YNi3Ga2 (Cmmm)

The starting structure is a guess, made by putting other elements into another crystal's structure, and relaxing or resizing it with learned potentials.

Method
Our DFT code relaxed the cell in r2SCAN, with our DFT code's soft PAW datasets, plane waves to 500 eV, Gaussian smearing of 0.1 eV. A copy was also relaxed with PBEsol (our DFT code).

Computing times, on virtual CPUs of a shared Intel Xeon server
Method | k-points | One run
r2SCAN (our DFT code) | 9×9×10 | 2.8 min on 1 CPU
PBEsol (our DFT code) | 9×9×10 | 1.7 min on 1 CPU
LAK (VASP) | 9×9×10 | not given
r2SCAN-L (VASP) | 9×9×10 | not given
HSE06 (our DFT code) | 7×7×8 | 1.8 min on 4 CPUs
HISS (our DFT code) | 7×7×8 | 2.2 min on 4 CPUs
PBEsol+DMFT (w2dynamics) | 8×8×8 | not given
One run is the wall time to compute the 6-atom cell from scratch, at fixed geometry with those k-points, plus any analysis of its bands, orbitals and charges, which differs between methods. DMFT's k-points and times are for primitive cells, which can have fewer atoms, and one run covers its bands and all the iterations of its loop.

The properties listed below are for a state with no moment on Ni. The plasma energy is the unscreened one, from the bands' slopes on the Fermi surface, which was sampled on a fine grid of its own, and not on the k-mesh. It is not the plasmon's energy, which is shifted by transitions between bands. Among metals that have been measured, Drude fits to optical data mostly come within 10% of such values for simple and noble metals. They are up to about 40% lower for transition metals and their compounds, and lower still for strongly correlated ones. The mean over directions is a root mean square. The resistivity is only the part that phonons cause in a perfect, ordered crystal, by the Boltzmann equation with harmonic phonons and no thermal expansion. In tests, half of 74 compounds measured 1.1 to 2 times r2SCAN's value, or 1.2 to 2.1 times PBEsol's, in part from their defects. A quarter measured more, carbides often several times as much, and a few about a third less than was computed. The mean over directions is the inverse of the mean conductivity, and is near a polycrystal's value.

Properties
Property | Method and value
Formation energy (eV/atom) | r2SCAN gives −0.540, PBEsol gives −0.563
Volume per atom (Å³) | r2SCAN gives 14.56, PBEsol gives 14.34
Resistivity from phonons at 300 K (mean over directions), in μΩ cm | r2SCAN gives 17.1, PBEsol gives 16.9
Drude plasma energy (mean over directions), in eV | r2SCAN gives 5.28, PBEsol gives 5.25

It has no band gap in r2SCAN. It has none in HSE06 or HISS either. Dynamical mean-field theory (PBEsol+DMFT in w2dynamics; U = 8.5 eV and J = 0.93 eV on Ni d) describes the paramagnet at 600 K. Such results depend on U and J. The paramagnet is a Fermi liquid. It has a mass enhancement of 1.3 and no large unscreened d moment.

Experiment
A sample of this composition has been made, with a cell that fits P6/mmm (Drasner et al., 2008).

Stability
At 0 K, r2SCAN finds no imaginary vibration in a supercell of 72 atoms.

Structure
The crystal is orthorhombic, Cmmm (No. 65), with a = 5.099 Å, b = 8.542 Å, c = 4.010 Å. Its sites are Ni 2c (0, 1/2, 1/2), 4i (0, 0.334, 0); Ga 4f (1/4, 1/4, 1/2); Y 2a (0, 0, 0).